Relaxed structures: Ag

One point defect at a time was put into pure Ag: Ag vacancy; Ag interstitial. The perfect cell has 36 atoms. Its lattice was held, and the atoms relaxed.

A neutral Ag vacancy in Ag (P63/mmc), 36-atom cell, relaxed in PBEsol (VASP):
{"group": "P-6m2", "cell": {"a": 8.612, "c": 9.359}, "sites": [["Ag", "1b", 0, 0, 0.5], ["Ag", "1c", "1/3", "2/3", 0], ["Ag", "1d", "1/3", "2/3", 0.5], ["Ag", "1e", "2/3", "1/3", 0], ["Ag", "1f", "2/3", "1/3", 0.5], ["Ag", "6l", 0.0001, 0.3302, 0], ["Ag", "6m", 0.0001, 0.3337, 0.5], ["Ag", "6n", 0.1102, 0.2204, 0.2479], ["Ag", "6n", 0.1104, 0.5552, 0.2492], ["Ag", "6n", 0.4432, 0.2216, 0.2499]]}

A neutral Ag interstitial in Ag (P63/mmc), 36-atom cell, relaxed in PBEsol (VASP):
37
Lattice="8.6118 0 0 -4.3059 7.458 0 0 0 9.3588" pbc="T T T"
Ag -0.004 2.197 0.388
Ag -2.802 6.445 0.993
Ag 2.802 6.449 1.002
Ag 4.307 4.017 1.148
Ag -0.001 6.667 1.14
Ag 2.692 1.596 1.233
Ag 5.919 1.597 1.233
Ag -1.441 4.208 1.192
Ag 1.441 4.208 1.189
Ag 0.01 0.64 2.232
Ag 4.305 0.889 3.436
Ag -0.001 3.217 3.409
Ag 1.422 5.846 3.443
Ag -1.434 5.855 3.442
Ag 2.901 3.361 3.465
Ag 5.714 3.358 3.467
Ag 4.303 5.77 3.525
Ag 1.76 0.914 3.943
Ag 6.854 0.899 3.93
Ag -1.482 4.186 5.642
Ag 1.486 4.179 5.643
Ag 0 6.699 5.782
Ag -0.005 1.653 5.885
Ag 4.308 4.148 5.857
Ag -2.891 6.567 5.868
Ag 2.886 6.564 5.868
Ag 2.957 1.757 6.062
Ag 5.664 1.757 6.054
Ag 0.001 3.632 7.733
Ag 1.467 0.747 8.118
Ag 7.143 0.745 8.118
Ag -1.4 5.873 8.095
Ag 1.401 5.872 8.101
Ag 5.822 3.362 8.248
Ag 4.304 5.737 8.151
Ag 4.308 0.926 8.342
Ag 2.792 3.362 8.25
